Trigonal LaLuS3 from first principles

LaLuS3 was built from LaYS3 (P3m1; itself made from La2O3 by substitution) by replacing Y by Lu.

How was it computed?
VASP relaxed the cell in PBE, with PBE PAW potentials (S, La, Lu_3), a 450 eV cutoff, Gaussian smearing of 0.02 eV. That geometry also served for the hybrid HSE06@PBE (GPAW). A copy was also relaxed with the machine-learned potential PET-OMat-S.

Computing times, on virtual CPUs of a shared server
Method | k-points | One run
PBE (VASP) | 6×6×4 | not given
HSE06@PBE (GPAW) | 4×4×2 | 98 s on 2 CPUs
G0W0@PBE (ABINIT) | 3×3×2 | not given
PET-OMat-S | n/a | under 1 s on 1 CPU
One run is the wall time to compute the 5-atom cell from scratch, at fixed geometry with those k-points, plus any analysis of its bands, orbitals and charges, which differs between methods.

A machine-learned potential finds that this structure, once disturbed, distorts and gains at least 57 meV per atom. The formation energy's elemental references include the S8 molecule.

Where are the atoms?
data_LaLuS3
_symmetry_space_group_name_H-M 'P3m1'
_symmetry_Int_Tables_number 156
_cell_length_a 4.473
_cell_length_b 4.473
_cell_length_c 7.068
_cell_angle_alpha 90
_cell_angle_beta 90
_cell_angle_gamma 120
loop_
_atom_site_label
_atom_site_fract_x
_atom_site_fract_y
_atom_site_fract_z
S1 0.3333 0.6667 0.3707
S2 0 0 0.6686
S3 0.6667 0.3333 0.9924
Lu1 0.3333 0.6667 0.7452
La1 0 0 0.2232

What does the calculation predict?
Property | Method and value
Band gap (eV) | PBE gives 2.08, HSE06@PBE gives 3.03
Formation energy (eV/atom) | PBE gives −2.012, PET-OMat-S gives −2.015
Volume per atom (Å³) | PBE gives 24.50, PET-OMat-S gives 24.57
Harmonic-mean electron mass (m_e) | PBE gives 0.592
Harmonic-mean hole mass (m_e) | PBE gives 0.44

In PBE the gap is indirect; the valence edge is mainly S p.

What is known of its stability?
At 0 K, PBE finds no imaginary vibration at the zone centre, though PET-OMat-S finds it unstable against strain.